Relaxed structures: Al4AsSb3

A uniaxial stress strained Al4AsSb3 along [0001]. Positive strain is tensile. The atoms and the rest of the lattice relaxed, so that the only stress is the imposed one.

Al4AsSb3 (P3m1), relaxed in r2SCAN (VASP):
{"group": "P3m1", "cell": {"a": 4.272, "c": 14.089}, "sites": [["Al", "1a", 0, 0, 0.2468], ["Al", "1a", 0, 0, 0.762], ["Al", "1c", "2/3", "1/3", 0.504], ["Al", "1c", "2/3", "1/3", 0.9892], ["As", "1a", 0, 0, 0.938], ["Sb", "1a", 0, 0, 0.4368], ["Sb", "1c", "2/3", "1/3", 0.1795], ["Sb", "1c", "2/3", "1/3", 0.6939]]}

Al4AsSb3 (P3m1), -1.5% uniaxial strain along [0001], relaxed in r2SCAN (VASP):
{"group": "P3m1", "cell": {"a": 4.284, "c": 13.878}, "sites": [["Al", "1a", 0, 0, 0.2461], ["Al", "1a", 0, 0, 0.7615], ["Al", "1c", "2/3", "1/3", 0.5033], ["Al", "1c", "2/3", "1/3", 0.9885], ["As", "1a", 0, 0, 0.9388], ["Sb", "1a", 0, 0, 0.4374], ["Sb", "1c", "2/3", "1/3", 0.1801], ["Sb", "1c", "2/3", "1/3", 0.6945]]}

Al4AsSb3 (P3m1), -1.5% uniaxial strain along [0001], relaxed in PBEsol (VASP):
{"group": "P3m1", "cell": {"a": 4.279, "c": 13.838}, "sites": [["Al", "1a", 0, 0, 0.2459], ["Al", "1a", 0, 0, 0.7615], ["Al", "1c", "2/3", "1/3", 0.5032], ["Al", "1c", "2/3", "1/3", 0.9881], ["As", "1a", 0, 0, 0.9394], ["Sb", "1a", 0, 0, 0.4374], ["Sb", "1c", "2/3", "1/3", 0.18], ["Sb", "1c", "2/3", "1/3", 0.6947]]}

Al4AsSb3 (P3m1), +1.5% uniaxial strain along [0001], relaxed in r2SCAN (VASP):
{"group": "P3m1", "cell": {"a": 4.26, "c": 14.3}, "sites": [["Al", "1a", 0, 0, 0.2474], ["Al", "1a", 0, 0, 0.7625], ["Al", "1c", "2/3", "1/3", 0.5046], ["Al", "1c", "2/3", "1/3", 0.9897], ["As", "1a", 0, 0, 0.9372], ["Sb", "1a", 0, 0, 0.4363], ["Sb", "1c", "2/3", "1/3", 0.179], ["Sb", "1c", "2/3", "1/3", 0.6934]]}

Al4AsSb3 (P3m1), +1.5% uniaxial strain along [0001], relaxed in PBEsol (VASP):
{"group": "P3m1", "cell": {"a": 4.252, "c": 14.259}, "sites": [["Al", "1a", 0, 0, 0.2474], ["Al", "1a", 0, 0, 0.7625], ["Al", "1c", "2/3", "1/3", 0.5047], ["Al", "1c", "2/3", "1/3", 0.9896], ["As", "1a", 0, 0, 0.9376], ["Sb", "1a", 0, 0, 0.4362], ["Sb", "1c", "2/3", "1/3", 0.1788], ["Sb", "1c", "2/3", "1/3", 0.6934]]}

Al4AsSb3 (P3m1), +3% uniaxial strain along [0001], relaxed in r2SCAN (VASP):
{"group": "P3m1", "cell": {"a": 4.249, "c": 14.512}, "sites": [["Al", "1a", 0, 0, 0.248], ["Al", "1a", 0, 0, 0.7629], ["Al", "1c", "2/3", "1/3", 0.5052], ["Al", "1c", "2/3", "1/3", 0.9902], ["As", "1a", 0, 0, 0.9366], ["Sb", "1a", 0, 0, 0.4359], ["Sb", "1c", "2/3", "1/3", 0.1785], ["Sb", "1c", "2/3", "1/3", 0.693]]}

Al4AsSb3 (P3m1), +3% uniaxial strain along [0001], relaxed in PBEsol (VASP):
{"group": "P3m1", "cell": {"a": 4.24, "c": 14.47}, "sites": [["Al", "1a", 0, 0, 0.248], ["Al", "1a", 0, 0, 0.763], ["Al", "1c", "2/3", "1/3", 0.5053], ["Al", "1c", "2/3", "1/3", 0.9902], ["As", "1a", 0, 0, 0.9369], ["Sb", "1a", 0, 0, 0.4357], ["Sb", "1c", "2/3", "1/3", 0.1783], ["Sb", "1c", "2/3", "1/3", 0.6929]]}

Al4AsSb3 (P3m1), +3% uniaxial strain along [0001], other dimensions held, relaxed in r2SCAN (VASP):
{"group": "P3m1", "cell": {"a": 4.272, "c": 14.512}, "sites": [["Al", "1a", 0, 0, 0.2478], ["Al", "1a", 0, 0, 0.7627], ["Al", "1c", "2/3", "1/3", 0.5049], ["Al", "1c", "2/3", "1/3", 0.9901], ["As", "1a", 0, 0, 0.9366], ["Sb", "1a", 0, 0, 0.4361], ["Sb", "1c", "2/3", "1/3", 0.1788], ["Sb", "1c", "2/3", "1/3", 0.6932]]}

Al4AsSb3 (P3m1), +3% uniaxial strain along [0001], other dimensions held, relaxed in PBEsol (VASP):
{"group": "P3m1", "cell": {"a": 4.265, "c": 14.47}, "sites": [["Al", "1a", 0, 0, 0.2478], ["Al", "1a", 0, 0, 0.7626], ["Al", "1c", "2/3", "1/3", 0.505], ["Al", "1c", "2/3", "1/3", 0.99], ["As", "1a", 0, 0, 0.9369], ["Sb", "1a", 0, 0, 0.436], ["Sb", "1c", "2/3", "1/3", 0.1787], ["Sb", "1c", "2/3", "1/3", 0.6931]]}
